Relaxed structures: GeO2

The outermost plane of O on both faces of a (001) film of GeO2 was replaced by S or Se. The film has 18 atoms in its cell. They relaxed, at the in-plane lattice that an earlier step gave it.

A (001) film of GeO2, about 11 Å thick, relaxed in PBE (VASP):
18
Lattice="5.0783 0 0 0 5.0783 0 0 0 22.7664" pbc="T T F"
O 1.424 0.735 6.098
Ge 0.872 4.584 7.03
O 4.28 4.022 7.181
O 1.686 3.622 8.284
Ge 3.42 3.461 8.621
O 3.689 1.743 8.961
O 3.849 4.284 10.134
Ge 4.107 0.922 10.469
O 0.756 1.131 10.808
O 3.295 1.409 11.959
Ge 1.568 1.617 12.297
O 1.31 3.334 12.633
O 1.149 0.796 13.806
Ge 0.881 4.156 14.146
O 4.225 3.995 14.483
O 1.741 3.595 15.585
Ge 3.411 3.033 15.737
O 3.963 1.804 16.669

A (001) film of GeO2, about 11 Å thick, with S for the outermost O, relaxed in PBE (VASP):
18
Lattice="5.0783 0 0 0 5.0783 0 0 0 23.5714" pbc="T T F"
S 1.53 0.633 5.851
Ge 0.882 4.454 7.299
O 4.279 3.974 7.58
O 1.681 3.656 8.676
Ge 3.411 3.46 9.028
O 3.648 1.736 9.368
O 3.834 4.277 10.542
Ge 4.086 0.918 10.873
O 0.732 1.143 11.207
O 3.271 1.396 12.364
Ge 1.547 1.622 12.699
O 1.295 3.34 13.029
O 1.109 0.803 14.203
Ge 0.872 4.158 14.543
O 4.22 3.961 14.895
O 1.74 3.644 15.992
Ge 3.421 3.163 16.272
S 4.069 1.906 17.72

A (001) film of GeO2, about 11 Å thick, with Se for the outermost O, relaxed in PBE (VASP):
18
Lattice="5.0783 0 0 0 5.0783 0 0 0 23.5714" pbc="T T F"
Se 1.552 0.705 5.724
Ge 0.881 4.436 7.282
O 4.274 3.968 7.575
O 1.678 3.664 8.676
Ge 3.408 3.46 9.028
O 3.643 1.735 9.368
O 3.833 4.277 10.541
Ge 4.083 0.917 10.872
O 0.729 1.145 11.207
O 3.268 1.394 12.364
Ge 1.544 1.622 12.699
O 1.294 3.341 13.031
O 1.104 0.804 14.204
Ge 0.869 4.158 14.543
O 4.218 3.954 14.896
O 1.735 3.649 15.996
Ge 3.42 3.181 16.29
Se 4.091 1.834 17.847
